Crystal record: IrPdSi2 (Pmn21)

IrPdSi2 was derived from PtPdSi2 (Pmn21; itself made from PtSi by substitution) by replacing Pt by Ir.

VASP relaxed the cell in PBE, with PBE PAW potentials (Si, Pd, Ir), a 450 eV cutoff, Gaussian smearing of 0.1 eV. A copy was also relaxed with the machine-learned potential MACE-MPA-0.

Computing times, on virtual CPUs of a shared server
Method | k-points | One run
PBE (VASP) | 10×7×6 | 2.8 min on 1 CPU
r2SCAN (VASP) | 10×7×6 | 96 s on 8 CPUs
MACE-MPA-0 | n/a | under 1 s on 1 CPU
One run is the wall time to compute the 8-atom cell from scratch, at fixed geometry with those k-points, plus any analysis of its bands, orbitals and charges, which differs between methods.

The density of states is a broadened average over interpolated bands, and can be 20% or more from the value at the Fermi level itself.

The crystal is orthorhombic (Pmn21). Its primitive cell in extended XYZ format, in Å:
8
Lattice="3.5293 0 0 0 5.4799 0 0 0 6.0986" pbc="T T T"
Si 1.765 0.404 5.616
Si 0 2.401 0.465
Si 1.765 3.079 3.514
Si 0 5.075 2.567
Pd 1.765 1.353 1.848
Pd 0 4.127 4.898
Ir 0 1.377 4.268
Ir 1.765 4.103 1.219

Property | Method and value
Formation energy (eV/atom) | PBE gives −0.644, MACE-MPA-0 gives −0.633
Volume per atom (Å³) | PBE gives 14.74, MACE-MPA-0 gives 14.66
Bulk modulus (GPa) | MACE-MPA-0 gives 177
Density of states at E_F (states/eV per atom) | PBE gives 0.19

It has no band gap in PBE, and the states at the Fermi level are mainly Ir d and Pd d.

At 0 K, MACE-MPA-0 finds no imaginary vibration in a supercell of 32 atoms.